Computed properties of CeLi2Au3 (P4/mmm)

This crystal was derived from LaSc2Ag3 (P4/mmm) by replacing Sc by Li, then replacing Ag by Au, then replacing La by Ce.

How was it computed?
PBEsol: plane-wave DFT (VASP), gave the structure
HSE06: hybrid DFT (our DFT code), at the PBEsol geometry
SevenNet-l3i5: machine-learned potential, relaxed for itself

Computing times, on virtual CPUs of a shared AMD EPYC server
Method | k-points | One run
PBEsol (VASP) | 11×11×4 | not given
r2SCAN (VASP) | 11×11×4 | not given
MS-B86bl (VASP) | 11×11×4 | not given
HSE06 (our DFT code) | 9×9×3 | 1.7 min on 4 CPUs
HSEsol (our DFT code) | 9×9×3 | 1.9 min on 4 CPUs
SevenNet-l3i5 | n/a | under 1 s on 1 CPU
One run is the wall time to compute the 6-atom cell from scratch, at fixed geometry with those k-points, plus any analysis of its bands, orbitals and charges, which differs between methods.

PBEsol: Without U the 4f levels lie too near the Fermi level. HSE06: An open 4f shell can settle in one of several states, which need not be the lowest. HSE06 tends to make a metal's bands too wide and its moments too large, so a GGA is often nearer to measurement. The density of states is a broadened average over interpolated bands, and can be 20% or more from the value at the Fermi level itself.

What does the calculation predict?
Property | Method and value
Formation energy (eV/atom) | PBEsol gives −0.524, SevenNet-l3i5 gives −0.597
Volume per atom (Å³) | PBEsol gives 17.07, SevenNet-l3i5 gives 18.54
Bulk modulus (GPa) | SevenNet-l3i5 gives 60
Density of states at E_F (states/eV per atom) | PBEsol gives 1.04, HSE06 gives 0.49
Highest phonon at Γ (cm⁻¹) | SevenNet-l3i5 gives 346

It has no band gap in PBEsol, and the states at the Fermi level are mainly Ce f. It has none in HSE06 or HSEsol either.

What is known of its stability?
At 0 K, PBEsol in our DFT code finds no imaginary vibration at the zone centre, though SevenNet-l3i5 finds a vibration that is very soft or unstable.

Where are the atoms?
The crystal is tetragonal (P4/mmm). Its primitive cell in POSCAR format:
CeLi2Au3
1.0
3.2092 0 0
0 3.2092 0
0 0 9.9429
Li Au Ce
2 3 1
Direct
0 0 0.3575
0 0 0.6425
0.5 0.5 0.5
0.5 0.5 0.2115
0.5 0.5 0.7885
0 0 0